Relaxed structures: In6AlAs2Sb5

One point defect at a time was put into In6AlAs2Sb5: In vacancy (site 5 of 6); Sb-on-In antisite (site 5 of 6); In-on-Sb antisite (site 1 of 5). The perfect cell has 42 atoms. Its lattice was held, and the atoms relaxed.

A neutral In vacancy (site 5 of 6) in In6AlAs2Sb5 (Cm), 42-atom cell, relaxed in r2SCAN:
41
Lattice="-0.0001 -7.8135 0.0001 -6.7668 -3.9068 0.0002 0.0005 2.6048 -25.7465" pbc="T T T"
Sb -4.511 -7.813 -24.751
Sb -6.763 -3.903 -24.753
Sb -2.259 -3.903 -24.753
In -6.25 -3.619 -21.865
In -2.771 -3.622 -21.865
In -4.513 -0.582 -21.862
Sb -2.248 -6.515 -21.233
Sb -0.007 -2.606 -21.233
Sb -4.51 -2.605 -18.527
In -2.255 -6.513 -18.416
In 0 -2.606 -18.416
As -6.729 -9.138 -17.464
As -4.511 -5.168 -17.465
As -2.293 -1.325 -17.464
Al -6.741 -9.131 -14.996
Al -4.511 -5.182 -14.996
Al -2.28 -1.317 -14.996
Sb -4.511 -7.798 -14.176
Sb -2.241 -3.916 -14.177
Sb -0.014 -0.009 -14.177
In -4.511 -7.808 -11.328
In -2.249 -3.91 -11.329
In -0.006 -0.003 -11.329
Sb -6.766 -6.51 -10.281
Sb -2.256 -6.51 -10.281
Sb -4.511 -2.606 -10.301
In -4.511 -2.606 -7.461
In -6.765 -6.508 -7.447
In -2.258 -6.508 -7.446
Sb -6.764 -9.115 -6.416
Sb -4.511 -5.204 -6.405
Sb -2.258 -1.302 -6.416
In -6.766 -9.116 -3.556
In -2.257 -1.302 -3.556
In -4.511 -5.206 -3.538
As -4.511 -7.821 -2.757
As -2.247 -3.901 -2.755
As -0.009 0.006 -2.756
In -4.511 -7.79 -0.097
In -6.748 -3.915 -0.094
In -2.275 -3.915 -0.094

A neutral In vacancy (site 5 of 6) in In6AlAs2Sb5 (Cm), 42-atom cell, relaxed in PBEsol (doubtful: it relaxed to a cell whose proportions differ from the given one's by over 8%):
41
Lattice="-0.0003 -7.7784 0.0002 -6.7367 -3.8894 0.0004 0.0013 2.5935 -25.5992" pbc="T T T"
Sb -4.492 -7.776 -24.563
Sb -2.245 -3.891 -24.564
Sb -0.002 -0.001 -24.565
In -6.205 -3.592 -21.696
In -2.78 -3.592 -21.695
In -4.492 -0.605 -21.693
Sb -2.241 -6.486 -21.14
Sb -0.006 -2.596 -21.14
Sb -4.489 -2.591 -18.506
In -2.244 -6.482 -18.333
In 0.001 -2.592 -18.333
As -6.698 -9.095 -17.409
As -4.489 -5.142 -17.41
As -2.281 -1.316 -17.409
Al -6.706 -9.089 -14.94
Al -4.489 -5.152 -14.941
Al -2.272 -1.31 -14.94
Sb -4.489 -7.756 -14.118
Sb -2.226 -3.897 -14.119
Sb -0.016 -0.008 -14.119
In -4.489 -7.769 -11.282
In -2.235 -3.891 -11.282
In -0.006 -0.001 -11.282
Sb -6.734 -6.478 -10.225
Sb -2.245 -6.478 -10.226
Sb -4.489 -2.592 -10.249
In -6.733 -6.479 -7.402
In -2.248 -6.479 -7.402
In -4.49 -2.595 -7.42
Sb -6.733 -9.075 -6.366
Sb -4.491 -5.18 -6.353
Sb -2.248 -1.296 -6.367
In -4.492 -5.186 -3.492
In 0 -5.189 -3.514
In -2.248 -1.3 -3.514
As -4.492 -7.79 -2.716
As -2.236 -3.886 -2.715
As -0.011 0.003 -2.715
In -4.493 -7.75 -0.063
In -6.712 -3.905 -0.061
In -2.273 -3.906 -0.061

A neutral Sb-on-In antisite (site 5 of 6) in In6AlAs2Sb5 (Cm), 42-atom cell, spin-polarized, relaxed in r2SCAN:
42
Lattice="0 -7.8135 0.0001 -6.7668 -3.9067 0 0 2.6048 -25.7465" pbc="T T T"
Sb -4.511 -7.826 -24.822
Sb -6.756 -3.899 -24.824
Sb -2.267 -3.899 -24.824
In -4.511 -7.805 -22.006
In -2.248 -3.91 -22.008
In -0.007 -0.004 -22.008
Sb -2.255 -6.51 -20.996
Sb 0 -2.604 -20.996
Sb -4.511 -2.605 -20.943
In -2.256 -6.51 -18.181
In 0 -2.604 -18.181
Sb -4.511 -2.605 -18.031
As -4.511 -5.37 -17.343
As -0.139 -5.129 -17.346
As -2.117 -1.222 -17.346
Al -4.511 -5.237 -14.886
Al -0.023 -5.196 -14.889
Al -2.232 -1.289 -14.889
Sb -4.511 -7.833 -14.073
Sb -6.752 -3.898 -14.073
Sb -2.271 -3.898 -14.073
In -4.511 -7.823 -11.227
In -6.759 -3.901 -11.227
In -2.264 -3.901 -11.227
Sb -2.256 -6.511 -10.217
Sb -4.511 -2.604 -10.19
Sb 0 -2.604 -10.217
In -6.765 -6.51 -7.387
In -2.257 -6.51 -7.387
In -4.511 -2.606 -7.363
Sb -4.511 -5.214 -6.356
Sb -0.004 -5.206 -6.364
Sb -2.251 -1.299 -6.364
In -4.511 -5.211 -3.511
In -0.002 -5.208 -3.521
In -2.254 -1.301 -3.521
As -4.511 -7.818 -2.744
As -2.254 -3.904 -2.744
As -0.002 0.003 -2.744
In -4.511 -7.823 -0.104
In -2.248 -3.901 -0.105
In -0.008 0.006 -0.105

A neutral Sb-on-In antisite (site 5 of 6) in In6AlAs2Sb5 (Cm), 42-atom cell, spin-polarized, relaxed in PBEsol (doubtful: it relaxed to a cell whose proportions differ from the given one's by over 8%):
42
Lattice="-0.0003 -7.7784 0.0002 -6.7367 -3.8894 0.0004 0.0013 2.5935 -25.5992" pbc="T T T"
Sb -4.49 -7.792 -24.679
Sb -6.723 -3.881 -24.682
Sb -2.257 -3.881 -24.682
In -4.49 -7.773 -21.878
In -2.24 -3.89 -21.881
In -0.004 -0.001 -21.881
Sb -2.245 -6.48 -20.878
Sb 0.001 -2.591 -20.878
Sb -4.49 -2.593 -20.824
In -2.245 -6.481 -18.077
In 0.001 -2.592 -18.077
Sb -4.49 -2.594 -17.923
As -0.133 -5.109 -17.254
As -2.111 -1.219 -17.254
As -4.49 -5.341 -17.249
Al -4.491 -5.212 -14.795
Al -0.022 -5.174 -14.8
Al -2.223 -1.285 -14.8
Sb -4.491 -7.798 -13.992
Sb -6.722 -3.881 -13.993
Sb -2.259 -3.881 -13.993
In -4.491 -7.789 -11.165
In -6.728 -3.884 -11.165
In -2.254 -3.883 -11.165
Sb -2.246 -6.481 -10.158
Sb 0.001 -2.592 -10.158
Sb -4.491 -2.592 -10.129
In -6.735 -6.481 -7.346
In -2.247 -6.481 -7.346
In -4.491 -2.595 -7.32
Sb -4.491 -5.192 -6.316
Sb -0.005 -5.182 -6.326
Sb -2.24 -1.293 -6.326
In -4.491 -5.188 -3.485
In -0.002 -5.184 -3.497
In -2.243 -1.295 -3.497
As -4.491 -7.784 -2.731
As -2.244 -3.886 -2.733
As -0.002 0.004 -2.733
In -4.491 -7.79 -0.101
In -0.009 -7.772 -0.102
In -2.237 -3.883 -0.102

A neutral In-on-Sb antisite (site 1 of 5) in In6AlAs2Sb5 (Cm), 42-atom cell, spin-polarized, relaxed in r2SCAN:
42
Lattice="-0.0001 -7.8135 0.0001 -6.7668 -3.9068 0.0002 0.0005 2.6048 -25.7465" pbc="T T T"
Sb -4.495 -7.803 -24.784
Sb -2.255 -3.924 -24.785
Sb -0.015 0.01 -24.785
In -4.507 -7.81 -21.975
In -2.254 -3.912 -21.975
In -0.003 0.003 -21.975
Sb -2.255 -6.512 -20.953
Sb -4.51 -2.604 -20.967
Sb 0 -2.604 -20.968
In -6.765 -6.511 -18.137
In -2.255 -6.509 -18.126
In -4.512 -2.604 -18.138
As -6.766 -9.114 -17.363
As -4.512 -5.207 -17.363
As -2.255 -1.303 -17.369
Al -4.512 -5.208 -14.913
Al 0 -5.208 -14.913
Al -2.256 -1.303 -14.92
Sb -4.509 -7.814 -14.109
Sb -2.256 -3.905 -14.108
Sb -0.003 -0.001 -14.11
In -4.488 -7.831 -11.285
In -2.257 -3.879 -11.283
In -0.024 -0.016 -11.286
Sb -6.746 -6.525 -10.258
Sb -2.256 -6.491 -10.261
Sb -4.534 -2.619 -10.256
In -2.255 -6.56 -7.454
In -0.045 -2.574 -7.451
In -4.464 -2.574 -7.448
Sb -4.51 -5.211 -6.361
Sb -0.003 -5.209 -6.361
In -2.256 -1.302 -6.233
In -4.511 -5.211 -3.474
In 0 -5.211 -3.475
In -2.255 -1.303 -3.49
As -4.522 -7.809 -2.689
As -6.756 -3.902 -2.689
As -2.256 -3.92 -2.69
In -4.531 -7.801 -0.061
In -6.746 -3.894 -0.061
In -2.255 -3.929 -0.06

A neutral In-on-Sb antisite (site 1 of 5) in In6AlAs2Sb5 (Cm), 42-atom cell, spin-polarized, relaxed in PBEsol (doubtful: it relaxed to a cell whose proportions differ from the given one's by over 8%):
42
Lattice="-0.0003 -7.7784 0.0002 -6.7367 -3.8894 0.0004 0.0013 2.5935 -25.5992" pbc="T T T"
Sb -4.472 -7.767 -24.647
Sb -2.244 -3.908 -24.647
Sb -0.017 0.012 -24.647
In -4.486 -7.776 -21.852
In -2.244 -3.895 -21.853
In -0.003 0.003 -21.853
Sb -2.245 -6.483 -20.831
Sb -4.489 -2.593 -20.847
Sb 0.001 -2.592 -20.847
In -6.735 -6.481 -18.027
In -2.245 -6.478 -18.014
In -4.491 -2.592 -18.027
As -6.735 -9.072 -17.265
As -4.492 -5.182 -17.265
As -2.245 -1.295 -17.271
Al -6.735 -9.072 -14.813
Al -4.491 -5.183 -14.813
Al -2.245 -1.294 -14.821
Sb -4.488 -7.777 -14.022
Sb -2.245 -3.885 -14.024
Sb -0.002 0.002 -14.022
In -4.461 -7.793 -11.209
In -2.246 -3.857 -11.212
In -0.03 -0.014 -11.21
Sb -6.714 -6.495 -10.194
Sb -2.246 -6.453 -10.187
Sb -4.514 -2.606 -10.193
In -2.245 -6.547 -7.389
In -4.428 -2.565 -7.397
In -0.063 -2.564 -7.398
Sb -6.731 -9.076 -6.338
Sb -4.496 -5.188 -6.338
In -2.246 -1.293 -6.197
In -4.492 -5.189 -3.473
In 0.001 -5.189 -3.473
In -2.246 -1.299 -3.466
As -4.502 -7.775 -2.691
As -6.726 -3.886 -2.691
As -2.246 -3.904 -2.693
In -4.513 -7.766 -0.072
In -6.715 -3.877 -0.072
In -2.245 -3.915 -0.073
